Computed properties of La4Al3Ga (Cm)

This crystal was modelled from LaGa (Cmcm) by replacing 75% of the Ga by Al in an ordered pattern.

How was it computed?
Structure relaxed by PBEsol in a DFT program. Relaxed separately: the machine-learned potential MACE-MPA-0 and r2SCAN.

Computing times, on virtual CPUs of a shared AMD EPYC server
Method | k-points | One run
PBEsol | 6×6×6 | 1.7 min on 1 CPU
r2SCAN | 6×6×6 | 1.8 min on 1 CPU
MACE-MPA-0 | n/a | under 1 s on 1 CPU
One run is the wall time to compute the 8-atom cell from scratch, at fixed geometry with those k-points, plus any analysis of its bands, orbitals and charges, which differs between methods.

The density of states is a broadened average over interpolated bands, and can be 20% or more from the value at the Fermi level itself.

What does the calculation predict?
Formation energy (eV/atom): PBEsol gives −0.383, MACE-MPA-0 gives −0.424, r2SCAN gives −0.487
Volume per atom (Å³): PBEsol gives 27.71, MACE-MPA-0 gives 29.14, r2SCAN gives 29.42
Density of states within 0.4 eV of E_F (states/eV per atom): PBEsol gives 1.19, r2SCAN gives 0.98

It has no band gap in PBEsol, and the states at the Fermi level are mainly La d.

What is known of its stability?
At 0 K, PBEsol finds it unstable against strain.

Where are the atoms?
Monoclinic, Cm (No. 8), with a = 8.983 Å, b = 8.512 Å, c = 6.215 Å, β = 111.1°
Ga 2a (0.658, 0, 0.133)
Al 2a (0.157, 0, 0.129), 4b (0.093, 0.253, 0.873)
La 2a (0.801, 0, 0.701), 2a (0.302, 0, 0.709), 4b (0.448, 0.250, 0.291)